Relaxed structures: TaMoS4

In TaMoS4, one S atom in 16 (next to 1 Mo and 2 Ta) was replaced by As or Se. All runs used one cell of 24 atoms, in which the atoms and the lattice relaxed.

As substituting for S (next to 1 Mo and 2 Ta) in TaMoS4 (Pmmn), 1 in 16, relaxed in r2SCAN+D3(BJ) (VASP):
24
Lattice="-6.5183 0 0 3.2591 -0.0109 5.6406 0 12.2368 -0.0222" pbc="T T T"
Ta -3.259 12.23 0.423
Ta 0 12.221 0.422
As 0 4.316 0.486
S -3.259 4.62 0.49
S -3.259 7.684 0.482
S 0 7.735 0.488
Mo 0 6.117 2.28
S -3.259 10.699 2.342
S 0 10.699 2.344
S -3.259 1.525 2.369
S 0 1.52 2.366
Mo -3.259 6.132 2.375
S -1.623 4.605 3.268
S 1.623 4.605 3.268
S -1.61 7.66 3.255
S 1.61 7.66 3.255
Mo -1.633 12.228 3.269
Mo 1.633 12.228 3.269
S -1.632 1.536 5.149
S 1.632 1.536 5.149
S -1.627 10.666 5.118
S 1.627 10.666 5.118
Ta -1.683 6.149 5.195
Ta 1.683 6.149 5.195

As substituting for S (next to 1 Mo and 2 Ta) in TaMoS4 (Pmmn), 1 in 16, relaxed in PBE+D3(BJ) (VASP):
24
Lattice="-6.4506 0 0 3.2253 -0.0239 5.6019 0 11.9551 -0.0509" pbc="T T T"
Ta 0 11.932 0.406
Ta -3.225 -0.001 0.459
As 0 4.126 0.468
S -3.225 4.457 0.464
S -3.225 7.555 0.459
S 0 7.598 0.474
Mo -3.225 5.989 2.336
Mo 0 5.97 2.264
S -3.225 10.397 2.302
S 0 10.397 2.307
S -3.225 1.544 2.363
S 0 1.534 2.356
S -1.611 4.437 3.22
S 1.611 4.437 3.22
S -1.59 7.531 3.218
S 1.59 7.531 3.218
Mo -1.617 -0.011 3.271
Mo 1.617 -0.011 3.271
S -1.621 1.541 5.122
S 1.621 1.541 5.122
Ta -1.664 6 5.121
Ta 1.664 6 5.121
S -1.608 10.361 5.051
S 1.608 10.361 5.051

Se substituting for S (next to 1 Mo and 2 Ta) in TaMoS4 (Pmmn), 1 in 16, relaxed in r2SCAN+D3(BJ) (VASP):
24
Lattice="-6.5281 0 0 3.264 -0.0042 5.6579 0 12.2449 -0.0088" pbc="T T T"
Ta -3.264 12.23 0.434
Ta 0 12.229 0.44
Se 0 4.458 0.498
S -3.264 4.572 0.486
S 0 7.649 0.496
S -3.264 7.736 0.492
Mo -3.264 6.152 2.32
S -3.264 1.511 2.375
S 0 1.509 2.376
Mo 0 6.148 2.399
S -3.264 10.702 2.365
S 0 10.7 2.364
S -1.65 4.623 3.28
S 1.65 4.623 3.28
S -1.652 7.682 3.276
S 1.652 7.682 3.276
Mo -1.634 12.227 3.294
Mo 1.634 12.227 3.294
S -1.631 1.532 5.161
S 1.631 1.532 5.161
Ta -1.58 6.153 5.2
Ta 1.58 6.153 5.2
S -1.632 10.675 5.151
S 1.632 10.675 5.151

Se substituting for S (next to 1 Mo and 2 Ta) in TaMoS4 (Pmmn), 1 in 16, relaxed in PBE+D3(BJ) (VASP):
24
Lattice="-6.4798 0 0 3.2399 -0.0039 5.6172 0 11.9962 -0.0084" pbc="T T T"
Ta -3.24 11.982 0.444
Ta 0 11.98 0.444
Se 0 4.303 0.491
S -3.24 4.456 0.489
S -3.24 7.601 0.495
S 0 7.556 0.495
Mo -3.24 6.026 2.329
S -3.24 1.532 2.362
S 0 1.526 2.365
Mo 0 6.023 2.364
S -3.24 10.435 2.354
S 0 10.435 2.354
S -1.627 7.576 3.247
S 1.627 7.576 3.247
S -1.625 4.476 3.252
S 1.625 4.476 3.252
Mo -1.622 11.979 3.268
Mo 1.622 11.979 3.268
S -1.619 1.546 5.121
S 1.619 1.546 5.121
Ta -1.598 6.03 5.15
Ta 1.598 6.03 5.15
S -1.62 10.414 5.112
S 1.62 10.414 5.112
